Relaxed structures: SiO2

In SiO2, one Si atom in 8 was replaced by B or Ag. All runs used one cell of 24 atoms, in which the atoms and the lattice relaxed.

SiO2 (Im-3m), relaxed in r2SCAN (VASP):
{"group": "Im-3m", "cell": {"a": 9.889}, "sites": [["O", "8c", 0.25, 0.25, 0.25], ["O", "24h", 0, 0.1888, 0.1888], ["Si", "16f", 0.1569, 0.1569, 0.1569]]}

SiO2 (Im-3m), relaxed in PBEsol (GPAW):
{"group": "Im-3m", "cell": {"a": 9.97}, "sites": [["O", "8c", 0.25, 0.25, 0.25], ["O", "24h", 0, 0.1898, 0.1898], ["Si", "16f", 0.1567, 0.1567, 0.1567]]}

SiO2 (Im-3m), relaxed in optPBE-vdW (VASP):
{"group": "Im-3m", "cell": {"a": 9.967}, "sites": [["O", "8c", 0.25, 0.25, 0.25], ["O", "24h", 0, 0.1894, 0.1894], ["Si", "16f", 0.157, 0.157, 0.157]]}

SiO2 (Im-3m), relaxed in r2SCAN-L (VASP):
{"group": "Im-3m", "cell": {"a": 9.882}, "sites": [["O", "8c", 0.25, 0.25, 0.25], ["O", "24h", 0, 0.1894, 0.1894], ["Si", "16f", 0.1569, 0.1569, 0.1569]]}

B substituting for Si in SiO2 (Im-3m), 1 in 8, spin-polarized, relaxed in r2SCAN (VASP):
{"group": "R3m", "cell": {"a": 13.89, "c": 8.357}, "sites": [["B", "3a", 0, 0, 0.3154], ["O", "3a", 0, 0, 0.4845], ["O", "9b", 0.0633, 0.1266, 0.7422], ["O", "9b", 0.1144, 0.0572, 0.253], ["O", "9b", 0.1687, 0.3375, 0.8411], ["O", "18c", 0.0005, 0.1893, 0.0018], ["Si", "3a", 0, 0, 0.6719], ["Si", "9b", 0.1051, 0.2101, 0.8929], ["Si", "9b", 0.2045, 0.1023, 0.1099]]}

B substituting for Si in SiO2 (Im-3m), 1 in 8, spin-polarized, relaxed in PBEsol (GPAW):
{"group": "R3m", "cell": {"a": 13.994, "c": 8.413}, "sites": [["B", "3a", 0, 0, 0.314], ["O", "3a", 0, 0, 0.4832], ["O", "9b", 0.0637, 0.1273, 0.7404], ["O", "9b", 0.114, 0.057, 0.2543], ["O", "9b", 0.169, 0.3379, 0.8421], ["O", "18c", 0.0004, 0.1903, 0.0017], ["Si", "3a", 0, 0, 0.6713], ["Si", "9b", 0.105, 0.21, 0.8929], ["Si", "9b", 0.2036, 0.1018, 0.1107]]}

B substituting for Si in SiO2 (Im-3m), 1 in 8, spin-polarized, relaxed in optPBE-vdW (VASP):
{"group": "R3m", "cell": {"a": 13.998, "c": 8.421}, "sites": [["B", "3a", 0, 0, 0.3149], ["O", "3a", 0, 0, 0.484], ["O", "9b", 0.0635, 0.127, 0.7412], ["O", "9b", 0.1147, 0.0574, 0.2541], ["O", "9b", 0.1688, 0.3376, 0.8414], ["O", "18c", 0.0004, 0.1898, 0.0016], ["Si", "3a", 0, 0, 0.6713], ["Si", "9b", 0.1051, 0.2102, 0.8928], ["Si", "9b", 0.2043, 0.1021, 0.1105]]}

Ag substituting for Si in SiO2 (Im-3m), 1 in 8, spin-polarized, relaxed in r2SCAN (VASP):
{"group": "R3m", "cell": {"a": 13.987, "c": 9.31}, "sites": [["Ag", "3a", 0, 0, 0.3195], ["O", "3a", 0, 0, 0.5364], ["O", "9b", 0.0066, 0.5033, 0.485], ["O", "9b", 0.062, 0.124, 0.767], ["O", "9b", 0.152, 0.076, 0.2446], ["O", "18c", 0.0002, 0.1897, 0.9965], ["Si", "3a", 0, 0, 0.7062], ["Si", "9b", 0.1045, 0.209, 0.8982], ["Si", "9b", 0.2153, 0.1076, 0.0915]]}

Ag substituting for Si in SiO2 (Im-3m), 1 in 8, spin-polarized, relaxed in PBEsol (GPAW):
{"group": "R3m", "cell": {"a": 14.109, "c": 9.32}, "sites": [["Ag", "3a", 0, 0, 0.3158], ["O", "3a", 0, 0, 0.5326], ["O", "9b", 0.0065, 0.5033, 0.4855], ["O", "9b", 0.0624, 0.1247, 0.7643], ["O", "9b", 0.1518, 0.0759, 0.2474], ["O", "18c", 0.0003, 0.1904, 0.9972], ["Si", "3a", 0, 0, 0.7038], ["Si", "9b", 0.1042, 0.2084, 0.8983], ["Si", "9b", 0.2147, 0.1074, 0.0928]]}

Ag substituting for Si in SiO2 (Im-3m), 1 in 8, spin-polarized, relaxed in optPBE-vdW (VASP):
{"group": "R3m", "cell": {"a": 14.12, "c": 9.367}, "sites": [["Ag", "3a", 0, 0, 0.3177], ["O", "3a", 0, 0, 0.5355], ["O", "9b", 0.0076, 0.5038, 0.4836], ["O", "9b", 0.062, 0.124, 0.7665], ["O", "9b", 0.1539, 0.077, 0.2463], ["O", "18c", 0.0003, 0.1901, 0.9969], ["Si", "3a", 0, 0, 0.7054], ["Si", "9b", 0.1043, 0.2086, 0.8984], ["Si", "9b", 0.2158, 0.1079, 0.0919]]}
